Relaxed structures: HfTiN2

One point defect at a time was put into HfTiN2: N vacancy (next to 4 Hf and 2 Ti); Ti vacancy; Ti-on-Hf antisite. The perfect cell has 32 atoms. Its lattice was held, and the atoms relaxed.

A neutral N vacancy (next to 4 Hf and 2 Ti) in HfTiN2 (P4/mmm), 32-atom cell, relaxed in LDA (VASP):
{"group": "I4/mmm", "cell": {"a": 8.689, "c": 8.685}, "sites": [["Hf", "8i", 0, 0.2501, 0], ["Hf", "8j", 0, 0.2531, 0.5], ["N", "2a", 0, 0, 0], ["N", "4c", 0, 0.5, 0], ["N", "8h", 0.2499, 0.2499, 0.5], ["N", "16n", 0, 0.2496, 0.2499], ["Ti", "4d", 0, 0.5, 0.25], ["Ti", "4e", 0, 0, 0.2416], ["Ti", "8f", 0.25, 0.25, 0.25]]}

A neutral Ti vacancy in HfTiN2 (P4/mmm), 32-atom cell, relaxed in LDA (VASP):
{"group": "I4/mmm", "cell": {"a": 8.689, "c": 8.685}, "sites": [["Hf", "16n", 0, 0.2478, 0.2463], ["N", "4d", 0, 0.5, 0.25], ["N", "4e", 0, 0, 0.2604], ["N", "8f", 0.25, 0.25, 0.25], ["N", "8i", 0, 0.2607, 0], ["N", "8j", 0, 0.2492, 0.5], ["Ti", "2b", 0, 0, 0.5], ["Ti", "4c", 0, 0.5, 0], ["Ti", "8h", 0.2481, 0.2481, 0]]}

A neutral Ti-on-Hf antisite in HfTiN2 (P4/mmm), 32-atom cell, relaxed in LDA (VASP):
{"group": "I4/mmm", "cell": {"a": 8.689, "c": 8.685}, "sites": [["Hf", "2b", 0, 0, 0.5], ["Hf", "4c", 0, 0.5, 0], ["Hf", "8h", 0.2484, 0.2484, 0], ["N", "4d", 0, 0.5, 0.25], ["N", "4e", 0, 0, 0.2465], ["N", "8f", 0.25, 0.25, 0.25], ["N", "8i", 0, 0.2468, 0], ["N", "8j", 0, 0.25, 0.5], ["Ti", "2a", 0, 0, 0], ["Ti", "16n", 0, 0.2459, 0.2474]]}
